Relaxed structures: Sn5O6

The amount of N in Sn5O6 was varied, by putting it in place of one O atom (site 3 of 3) in cells of 44 and 22 atoms. In each cell the atoms and the lattice relaxed.

N substituting for O (site 3 of 3) in Sn5O6 (P21/c), 4.17% N, spin-polarized, relaxed in r2SCAN+rVV10:
44
Lattice="-0.231 4.8218 5.813 -0.2161 -4.8223 5.814 13.3368 -0.0204 -0.1273" pbc="T T T"
Sn 13.334 -0.021 -0.127
Sn 7.922 -0.035 0.98
O 0.711 0.968 1.681
Sn 2.56 0.011 2.014
O 7.21 -1.576 2.131
O 11.369 1.491 2.567
Sn -0.117 2.412 2.909
O 1.744 -1.534 3.127
O 5.956 1.532 3.595
Sn 10.543 -0.035 3.688
Sn 7.86 2.397 3.842
Sn 7.838 -2.456 3.932
O 12.393 -0.988 4.003
O 0.606 -3.379 4.588
O 0.621 1.449 4.589
Sn 5.141 0.018 4.711
Sn 2.456 -2.422 4.904
Sn 2.462 2.438 4.899
O 7.038 -0.889 5.005
O 7.061 3.866 5.021
O 11.256 -3.963 5.464
O 11.253 0.86 5.461
Sn -0.224 -0.004 5.813
O 1.627 -0.897 6.033
O 1.628 3.946 6.038
N 5.898 -3.891 6.47
O 5.856 0.915 6.462
Sn 10.425 -2.46 6.611
Sn 10.425 2.391 6.583
Sn 7.739 0.002 6.771
O 12.259 -1.47 6.913
O 12.271 3.351 6.908
O 0.493 0.954 7.495
Sn 5.039 -2.425 7.606
Sn 5.047 2.418 7.614
Sn 2.361 -0.007 7.802
O 6.912 -1.449 7.957
O 11.128 1.512 8.369
Sn 12.995 2.383 8.588
O 1.518 -1.515 8.941
O 5.738 1.466 9.334
Sn 10.317 -0.025 9.495
O 12.163 -0.989 9.82
Sn 4.954 0.017 10.569

N substituting for O (site 3 of 3) in Sn5O6 (P21/c), 4.17% N, spin-polarized, relaxed in rVV10:
44
Lattice="-0.2244 4.9508 5.9313 -0.2057 -4.9578 5.938 13.7114 -0.0255 -0.0961" pbc="T T T"
Sn 13.709 -0.025 -0.094
Sn 8.108 -0.043 1.03
O 0.721 0.994 1.719
O 7.466 -1.702 2.129
Sn 2.593 0.011 2.084
O 11.691 1.573 2.66
Sn 13.598 2.453 2.872
O 1.804 -1.616 3.186
O 6.097 1.633 3.739
Sn 10.895 -0.037 3.77
Sn 8.073 -2.517 4.023
Sn 8.067 2.46 3.95
O 12.767 -1.018 4.121
O 0.619 -3.468 4.69
O 0.629 1.488 4.685
Sn 5.324 0.004 4.806
Sn 2.496 -2.488 5.038
Sn 2.494 2.497 5.029
O 7.291 -0.87 5.077
O 7.316 4.057 5.082
O 11.586 -4.121 5.627
O 11.581 0.837 5.619
Sn -0.215 -0.004 5.936
O 1.693 -0.877 6.151
O 1.691 4.094 6.153
N 6.002 -4.097 6.693
O 5.993 0.853 6.657
Sn 10.78 2.451 6.731
Sn 10.785 -2.525 6.751
Sn 7.952 -0.015 6.938
O 12.645 -1.518 7.092
O 12.653 3.435 7.085
O 0.509 0.979 7.653
Sn 5.2 -2.497 7.791
Sn 5.229 2.465 7.77
Sn 2.398 -0.004 7.999
O 7.168 -1.584 8.081
O 11.465 1.582 8.588
Sn 13.382 2.442 8.803
O 1.584 -1.6 9.123
O 5.896 1.575 9.592
Sn 10.678 -0.038 9.7
O 12.548 -1.025 10.06
Sn 5.143 0.021 10.786

N substituting for O (site 3 of 3) in Sn5O6 (P21/c), 8.33% N, relaxed in r2SCAN+rVV10:
22
Lattice="-0.0085 4.7951 0.0059 -0.2629 0.0078 5.8779 13.0924 -0.0238 -0.2305" pbc="T T T"
Sn 13.081 4.763 -0.224
O 1.825 3.889 0.241
N 6.032 0.982 0.57
Sn 10.382 2.325 0.706
Sn 7.787 4.764 0.925
O 12.205 3.334 1.02
O 0.708 0.96 1.691
Sn 5.148 2.368 1.756
Sn 2.557 4.777 2.017
O 7.003 3.339 2.163
O 11.11 1.471 2.485
Sn 12.952 2.367 2.708
O 1.69 3.299 3.174
O 5.849 1.466 3.514
Sn 10.262 4.772 3.643
Sn 7.682 2.389 3.894
O 12.098 3.799 3.961
O 0.589 1.43 4.631
Sn 5.007 0.077 4.766
Sn 2.422 2.429 4.944
O 6.868 3.863 5.032
O 10.985 0.872 5.408

N substituting for O (site 3 of 3) in Sn5O6 (P21/c), 8.33% N, relaxed in rVV10:
22
Lattice="-0.0252 4.9302 -0.0113 -0.2501 -0.0123 5.9929 13.5385 -0.0685 -0.1863" pbc="T T T"
Sn 13.536 -0.067 -0.181
O 1.872 4.06 0.226
N 6.135 0.849 0.683
Sn 10.796 2.362 0.738
Sn 7.986 4.864 0.957
O 12.646 3.386 1.081
O 0.706 0.991 1.729
Sn 5.334 2.41 1.807
Sn 2.592 0.006 2.096
O 7.319 3.283 2.127
O 11.497 1.51 2.589
Sn 13.396 2.39 2.807
O 1.745 3.347 3.221
O 6.027 1.546 3.654
Sn 10.673 4.844 3.712
Sn 7.955 2.409 3.973
O 12.538 3.857 4.076
O 0.596 1.467 4.723
Sn 5.233 0.026 4.845
Sn 2.454 2.487 5.063
O 7.155 3.999 5.071
O 11.379 0.791 5.576
